Relaxed structures: Ba4P2S

One point defect at a time was put into Ba4P2S: Ba vacancy; P interstitial; F interstitial. The perfect cell has 28 atoms. Its lattice was held, and the atoms relaxed.

Ba4P2S (I41/amd), relaxed in r2SCAN+D3(BJ):
{"group": "I4_1/amd", "origin": 2, "cell": {"a": 9.392, "c": 13.271}, "sites": [["Ba", "16h", 0, 0.0212, 0.2604], ["P", "8d", 0, 0, 0.5], ["S", "4a", 0, 0.25, 0.875]]}

A neutral Ba vacancy in Ba4P2S (I41/amd), 28-atom cell, spin-polarized, relaxed in r2SCAN:
27
Lattice="6.6765 0 -6.6765 6.6765 0 6.6765 0 -13.3337 0" pbc="T T T"
S 3.525 -3.258 -3.151
Ba 8.391 -4.832 -1.848
P 5.025 -11.694 -1.652
P 8.346 -1.672 -1.731
Ba 8.266 -11.835 -1.496
Ba 5.195 -1.442 -1.482
S 7.874 -5.47 1.198
Ba 11.487 -5.219 1.447
P 11.623 -8.463 1.475
Ba 1.455 -8.223 1.455
P 1.51 -5.056 1.51
Ba 8.194 -1.854 1.518
Ba 5.181 -11.835 1.589
P 8.345 -11.817 1.669
Ba 4.829 -4.832 1.714
Ba 1.733 -1.868 1.733
P 4.945 -1.672 1.67
Ba 11.523 -11.595 1.807
Ba 8.516 -8.507 1.84
S 3.288 -10.008 3.288
Ba 8.483 -11.595 4.847
Ba 8.123 -5.219 4.81
Ba 4.827 -1.838 4.827
P 8.151 -8.463 4.947
P 4.877 -5.029 4.877
Ba 5.063 -8.221 5.063
S 6.623 -0.017 6.623

A neutral Ba vacancy in Ba4P2S (I41/amd), 28-atom cell, spin-polarized, relaxed in PBEsol:
27
Lattice="6.5781 0 -6.5781 6.5781 0 6.5781 0 -13.1246 0" pbc="T T T"
Ba 4.794 -11.408 -4.785
S 3.494 -3.232 -3.084
Ba 1.793 -11.408 -1.784
Ba 8.245 -4.762 -1.811
P 8.24 -1.656 -1.688
P 4.949 -11.505 -1.629
Ba 8.131 -11.642 -1.478
Ba 5.129 -1.408 -1.45
S 7.789 -5.347 1.211
P 11.445 -8.328 1.414
Ba 1.415 -8.11 1.415
Ba 11.299 -5.138 1.421
P 1.481 -4.975 1.481
Ba 8.099 -1.841 1.52
Ba 5.1 -11.642 1.553
P 8.226 -11.644 1.648
Ba 4.767 -4.762 1.667
Ba 1.72 -1.828 1.72
P 4.89 -1.656 1.662
Ba 8.392 -8.373 1.814
S 3.207 -9.875 3.207
Ba 7.999 -5.138 4.721
P 4.788 -4.935 4.788
Ba 4.773 -1.791 4.773
P 7.992 -8.328 4.867
Ba 4.951 -8.101 4.951
S 6.549 -0.017 6.549

A neutral Ba vacancy in Ba4P2S (I41/amd), 28-atom cell, spin-polarized, relaxed in r2SCAN+D3(BJ):
27
Lattice="6.6414 0 -6.6414 6.6414 0 6.6414 0 -13.2708 0" pbc="T T T"
Ba 4.839 -11.538 -4.827
S 3.523 -3.244 -3.118
Ba 8.314 -4.822 -1.851
Ba 1.815 -11.538 -1.802
P 8.299 -1.671 -1.725
P 5.023 -11.595 -1.619
Ba 8.246 -11.781 -1.477
Ba 5.167 -1.406 -1.474
S 7.842 -5.427 1.201
Ba 1.446 -8.186 1.446
Ba 11.408 -5.192 1.433
P 11.553 -8.421 1.478
P 1.486 -5.029 1.486
Ba 8.157 -1.858 1.515
Ba 5.165 -11.781 1.605
P 8.319 -11.78 1.677
Ba 4.79 -4.822 1.673
Ba 1.717 -1.856 1.717
P 4.917 -1.671 1.658
Ba 8.454 -8.475 1.813
S 3.267 -9.959 3.267
Ba 8.075 -5.192 4.766
P 4.831 -5.019 4.831
Ba 4.802 -1.842 4.802
P 8.119 -8.421 4.912
Ba 5.037 -8.19 5.037
S 6.583 -0.013 6.583

A neutral P interstitial in Ba4P2S (I41/amd), 28-atom cell, relaxed in r2SCAN:
29
Lattice="6.6765 0 -6.6765 6.6765 0 6.6765 0 -13.3337 0" pbc="T T T"
Ba 5.151 -5.099 -5.118
Ba 8.168 -8.227 -5.043
P 4.921 -8.281 -4.916
Ba 4.842 -11.439 -4.702
S 3.356 -3.318 -3.292
Ba 8.479 -4.856 -1.833
P 8.466 -1.694 -1.76
P 6.052 -11.542 -1.723
Ba 4.763 -8.572 -1.718
P 3.962 -11.793 -1.615
Ba 5.252 -1.429 -1.62
Ba 8.961 -11.927 -1.456
Ba 1.535 -5.144 -1.505
Ba 11.764 -8.085 -1.42
S 6.658 -6.682 -0.045
S 13.002 -0.035 0.102
Ba 5.173 -11.894 1.363
Ba 8.296 -1.542 1.471
P 5.093 -1.719 1.579
P 8.346 -11.667 1.669
P 1.669 -5 1.669
Ba 1.847 -1.773 1.705
Ba 4.864 -4.901 1.779
Ba 8.395 -8.458 1.868
S 3.69 -9.964 3.236
Ba 7.731 -11.406 4.794
Ba 4.927 -1.916 4.758
P 5.007 -5 5.007
P 8.225 -8.306 5.099

A neutral P interstitial in Ba4P2S (I41/amd), 28-atom cell, relaxed in PBEsol:
{"group": "P-1", "cell": {"a": 9.303, "b": 9.303, "c": 13.125, "alpha": 90.0, "beta": 90.0, "gamma": 90.0}, "sites": [["Ba", "2i", 0.0128, 0.4801, 0.7408], ["Ba", "2i", 0.0152, 0.0192, 0.7322], ["Ba", "2i", 0.2148, 0.7617, 0.4829], ["Ba", "2i", 0.2683, 0.7525, 0.0064], ["Ba", "2i", 0.2718, 0.2475, 0.9891], ["Ba", "2i", 0.2816, 0.3142, 0.5188], ["Ba", "2i", 0.4857, 0.5262, 0.2318], ["Ba", "2i", 0.488, 0.9866, 0.2426], ["P", "1d", 0.5, 0, 0], ["P", "1e", 0.5, 0.5, 0], ["P", "1g", 0, 0.5, 0.5], ["P", "2i", 0.0826, 0.0767, 0.4919], ["P", "2i", 0.2352, 0.7522, 0.2454], ["P", "2i", 0.2671, 0.2493, 0.7511], ["S", "2i", 0.0028, 0.2469, 0.1264], ["S", "2i", 0.4647, 0.7296, 0.6283]]}

A neutral P interstitial in Ba4P2S (I41/amd), 28-atom cell, relaxed in r2SCAN+D3(BJ):
29
Lattice="6.6414 0 -6.6414 6.6414 0 6.6414 0 -13.2708 0" pbc="T T T"
Ba 5.119 -5.064 -5.086
Ba 8.113 -8.192 -4.993
P 4.877 -8.229 -4.871
Ba 4.818 -11.376 -4.675
S 3.333 -3.3 -3.267
Ba 8.433 -4.826 -1.823
P 8.439 -1.675 -1.771
P 6.026 -11.48 -1.714
Ba 4.725 -8.53 -1.687
P 3.937 -11.744 -1.605
Ba 5.237 -1.423 -1.634
Ba 1.529 -5.127 -1.498
Ba 8.931 -11.865 -1.45
Ba 11.681 -8.047 -1.397
S 6.629 -6.653 -0.054
S 12.922 -0.042 0.113
Ba 5.144 -11.848 1.356
P 5.085 -1.725 1.55
Ba 8.272 -1.536 1.451
P 8.302 -11.612 1.661
P 1.66 -4.976 1.66
Ba 1.849 -1.76 1.673
Ba 4.843 -4.889 1.764
Ba 8.331 -8.417 1.87
S 3.681 -9.911 3.208
Ba 4.923 -1.906 4.717
Ba 7.673 -11.359 4.771
P 4.981 -4.977 4.981
P 8.165 -8.277 5.091

A neutral F interstitial in Ba4P2S (I41/amd), 28-atom cell, spin-polarized, relaxed in r2SCAN:
{"group": "C2", "cell": {"a": 13.353, "b": 13.353, "c": 13.334, "beta": 90.0}, "sites": [["Ba", "4c", 0.1066, 0.3738, 0.6025], ["Ba", "4c", 0.112, 0.6216, 0.3818], ["Ba", "4c", 0.1134, 0.8782, 0.119], ["Ba", "4c", 0.1177, 0.1047, 0.8876], ["Ba", "4c", 0.1215, 0.1365, 0.3768], ["Ba", "4c", 0.1326, 0.3573, 0.1279], ["Ba", "4c", 0.1375, 0.8571, 0.6395], ["Ba", "4c", 0.1416, 0.6245, 0.859], ["F", "2b", 0, 0.2316, 0.5], ["P", "4c", 0.1187, 0.1176, 0.1297], ["P", "4c", 0.1263, 0.8635, 0.8804], ["P", "4c", 0.1317, 0.6191, 0.6194], ["P", "4c", 0.1318, 0.3905, 0.3591], ["S", "2a", 0, 0.5013, 0], ["S", "2b", 0, 0.9739, 0.5], ["S", "4c", 0.2401, 0.2503, 0.7494]]}

A neutral F interstitial in Ba4P2S (I41/amd), 28-atom cell, spin-polarized, relaxed in PBEsol:
{"group": "C2", "cell": {"a": 13.156, "b": 13.156, "c": 13.125, "beta": 90.0}, "sites": [["Ba", "4c", 0.1065, 0.3737, 0.6024], ["Ba", "4c", 0.1117, 0.6221, 0.3816], ["Ba", "4c", 0.1136, 0.8778, 0.1196], ["Ba", "4c", 0.1184, 0.1049, 0.8869], ["Ba", "4c", 0.1215, 0.1356, 0.3769], ["Ba", "4c", 0.1327, 0.3579, 0.1276], ["Ba", "4c", 0.1378, 0.8573, 0.6398], ["Ba", "4c", 0.1412, 0.6243, 0.8595], ["F", "2b", 0, 0.2314, 0.5], ["P", "4c", 0.1188, 0.1178, 0.1296], ["P", "4c", 0.126, 0.8634, 0.8809], ["P", "4c", 0.1317, 0.3911, 0.3588], ["P", "4c", 0.132, 0.6186, 0.6196], ["S", "2a", 0, 0.5016, 0], ["S", "2b", 0, 0.9739, 0.5], ["S", "4c", 0.2403, 0.2502, 0.7493]]}

A neutral F interstitial in Ba4P2S (I41/amd), 28-atom cell, spin-polarized, relaxed in r2SCAN+D3(BJ):
{"group": "C2", "cell": {"a": 13.283, "b": 13.283, "c": 13.271, "beta": 90.0}, "sites": [["Ba", "4c", 0.1071, 0.3744, 0.6021], ["Ba", "4c", 0.1118, 0.6233, 0.3812], ["Ba", "4c", 0.113, 0.8771, 0.1193], ["Ba", "4c", 0.1188, 0.104, 0.8876], ["Ba", "4c", 0.1211, 0.1361, 0.3765], ["Ba", "4c", 0.1316, 0.3568, 0.1268], ["Ba", "4c", 0.1382, 0.8578, 0.6399], ["Ba", "4c", 0.142, 0.6236, 0.8587], ["F", "2b", 0, 0.2316, 0.5], ["P", "4c", 0.1179, 0.1168, 0.13], ["P", "4c", 0.127, 0.8626, 0.8807], ["P", "4c", 0.1311, 0.3916, 0.358], ["P", "4c", 0.1323, 0.6195, 0.6188], ["S", "2a", 0, 0.5022, 0], ["S", "2b", 0, 0.9732, 0.5], ["S", "4c", 0.2392, 0.251, 0.7495]]}
